Relaxed structures: Ga5Al2As3Sb4

In Ga5Al2As3Sb4, every Ga atom was replaced by B or In. Each began in the structure of Ga5Al2As3Sb4, and the atoms and the lattice relaxed within its symmetry.

Ga5Al2As3Sb4 (R3m), relaxed in r2SCAN (VASP):
{"group": "R3m", "cell": {"a": 4.216, "c": 72.182}, "sites": [["Al", "3a", 0, 0, 0.2881], ["Al", "3a", 0, 0, 0.7161], ["As", "3a", 0, 0, 0.1777], ["As", "3a", 0, 0, 0.3221], ["As", "3a", 0, 0, 0.7501], ["Ga", "3a", 0, 0, 0.1437], ["Ga", "3a", 0, 0, 0.4273], ["Ga", "3a", 0, 0, 0.5713], ["Ga", "3a", 0, 0, 0.8548], ["Ga", "3a", 0, 0, 0.9992], ["Sb", "3a", 0, 0, 0.036], ["Sb", "3a", 0, 0, 0.464], ["Sb", "3a", 0, 0, 0.6079], ["Sb", "3a", 0, 0, 0.8916]]}

Ga5Al2As3Sb4 (R3m), relaxed in PBEsol (VASP):
{"group": "R3m", "cell": {"a": 4.206, "c": 72.035}, "sites": [["Al", "3a", 0, 0, 0.2881], ["Al", "3a", 0, 0, 0.7161], ["As", "3a", 0, 0, 0.1778], ["As", "3a", 0, 0, 0.3222], ["As", "3a", 0, 0, 0.7503], ["Ga", "3a", 0, 0, 0.1437], ["Ga", "3a", 0, 0, 0.4273], ["Ga", "3a", 0, 0, 0.5713], ["Ga", "3a", 0, 0, 0.8546], ["Ga", "3a", 0, 0, 0.9992], ["Sb", "3a", 0, 0, 0.036], ["Sb", "3a", 0, 0, 0.464], ["Sb", "3a", 0, 0, 0.6078], ["Sb", "3a", 0, 0, 0.8915]]}

B5Al2As3Sb4 (R3m), relaxed in PBEsol (VASP):
{"group": "R3m", "cell": {"a": 3.584, "c": 68.689}, "sites": [["Al", "3a", 0, 0, 0.2872], ["Al", "3a", 0, 0, 0.7228], ["As", "3a", 0, 0, 0.1767], ["As", "3a", 0, 0, 0.3229], ["As", "3a", 0, 0, 0.7592], ["B", "3a", 0, 0, 0.1468], ["B", "3a", 0, 0, 0.4352], ["B", "3a", 0, 0, 0.5642], ["B", "3a", 0, 0, 0.8528], ["B", "3a", 0, 0, 0.9984], ["Sb", "3a", 0, 0, 0.032], ["Sb", "3a", 0, 0, 0.4684], ["Sb", "3a", 0, 0, 0.5973], ["Sb", "3a", 0, 0, 0.8861]]}

In5Al2As3Sb4 (R3m), relaxed in PBEsol (VASP):
{"group": "R3m", "cell": {"a": 4.411, "c": 75.449}, "sites": [["Al", "3a", 0, 0, 0.2853], ["Al", "3a", 0, 0, 0.711], ["As", "3a", 0, 0, 0.2527], ["As", "3a", 0, 0, 0.6784], ["As", "3a", 0, 0, 0.822], ["In", "3a", 0, 0, 0.0007], ["In", "3a", 0, 0, 0.1445], ["In", "3a", 0, 0, 0.4262], ["In", "3a", 0, 0, 0.5751], ["In", "3a", 0, 0, 0.8569], ["Sb", "3a", 0, 0, 0.1071], ["Sb", "3a", 0, 0, 0.389], ["Sb", "3a", 0, 0, 0.5377], ["Sb", "3a", 0, 0, 0.9633]]}

In5Al2As3Sb4 (R3m), held on the lattice of Ga5Al2As3Sb4, relaxed in r2SCAN (VASP):
{"group": "R3m", "cell": {"a": 4.216, "c": 72.183}, "sites": [["Al", "3a", 0, 0, 0.2855], ["Al", "3a", 0, 0, 0.7109], ["As", "3a", 0, 0, 0.2528], ["As", "3a", 0, 0, 0.6783], ["As", "3a", 0, 0, 0.8219], ["In", "3a", 0, 0, 0.0007], ["In", "3a", 0, 0, 0.1445], ["In", "3a", 0, 0, 0.4259], ["In", "3a", 0, 0, 0.5753], ["In", "3a", 0, 0, 0.8568], ["Sb", "3a", 0, 0, 0.1073], ["Sb", "3a", 0, 0, 0.3887], ["Sb", "3a", 0, 0, 0.5381], ["Sb", "3a", 0, 0, 0.9633]]}

In5Al2As3Sb4 (R3m), held on the lattice of Ga5Al2As3Sb4, relaxed in PBEsol (VASP):
{"group": "R3m", "cell": {"a": 4.206, "c": 72.037}, "sites": [["Al", "3a", 0, 0, 0.2891], ["Al", "3a", 0, 0, 0.7145], ["As", "3a", 0, 0, 0.1782], ["As", "3a", 0, 0, 0.3218], ["As", "3a", 0, 0, 0.7473], ["In", "3a", 0, 0, 0.1432], ["In", "3a", 0, 0, 0.4247], ["In", "3a", 0, 0, 0.5741], ["In", "3a", 0, 0, 0.8554], ["In", "3a", 0, 0, 0.9993], ["Sb", "3a", 0, 0, 0.0367], ["Sb", "3a", 0, 0, 0.4618], ["Sb", "3a", 0, 0, 0.6113], ["Sb", "3a", 0, 0, 0.8927]]}
